Relaxed structures: W2MoSi6

Films of W2MoSi6 with (100) faces were cut to different thicknesses. Each has the bulk's composition, and bare surfaces. Indices refer to the conventional cell of the ordered crystal (C2/m). On the tetragonal axes of the simpler crystal in which Mo and W aren't told apart, (100) is of the type {112}. The in-plane lattice was held at the bulk's, and all atoms relaxed.

The (100) surface of W2MoSi6 (C2/m), 5.9 Å film, relaxed in PBEsol (GPAW):
9
Lattice="4.5297 0 0 0 4.5218 0 0 0 18.2061" pbc="T T F"
Si 0 2.972 6.402
W 2.265 2.337 7.28
Si 0 1.116 7.82
Si 2.265 0.032 8.398
Mo 0 3.403 9.103
Si 2.265 2.253 9.808
Si 0 1.169 10.386
W 2.265 4.47 10.926
Si 0 3.835 11.804

The (100) surface of W2MoSi6 (C2/m), 11.8 Å film, relaxed in PBEsol (GPAW):
18
Lattice="4.5297 0 0 0 4.5218 0 0 0 24.0867" pbc="T T F"
Si 0 3.042 6.419
W 2.265 2.36 7.241
Si 0 1.156 7.833
Si 2.265 0.049 8.354
Mo 0 3.426 9.128
Si 2.265 2.303 9.75
Si 0 1.156 10.4
W 2.265 0.03 11.063
Si 0 3.408 11.7
Si 2.265 2.28 12.387
W 0 1.136 13.023
Si 2.265 0.01 13.687
Si 0 3.385 14.337
Mo 2.265 2.262 14.959
Si 0 1.117 15.733
Si 2.265 0.01 16.253
W 0 3.328 16.846
Si 2.265 2.646 17.668

The (100) surface of W2MoSi6 (C2/m), 17.6 Å film, relaxed in PBEsol (GPAW):
27
Lattice="4.5297 0 0 0 4.5218 0 0 0 29.9673" pbc="T T F"
Si 0 3.044 6.417
W 2.265 2.366 7.242
Si 0 1.162 7.835
Si 2.265 0.055 8.345
Mo 0 3.431 9.131
Si 2.265 2.313 9.749
Si 0 1.166 10.393
W 2.265 0.037 11.069
Si 0 3.428 11.7
Si 2.265 2.294 12.379
W 0 1.155 13.028
Si 2.265 0.032 13.672
Si 0 3.411 14.335
Mo 2.265 2.285 14.984
Si 0 1.159 15.632
Si 2.265 0.015 16.295
W 0 3.414 16.939
Si 2.265 2.275 17.589
Si 0 1.141 18.268
W 2.265 0.011 18.898
Si 0 3.403 19.574
Si 2.265 2.256 20.219
Mo 0 1.139 20.837
Si 2.265 4.515 21.622
Si 0 3.408 22.132
W 2.265 2.203 22.725
Si 0 1.525 23.55
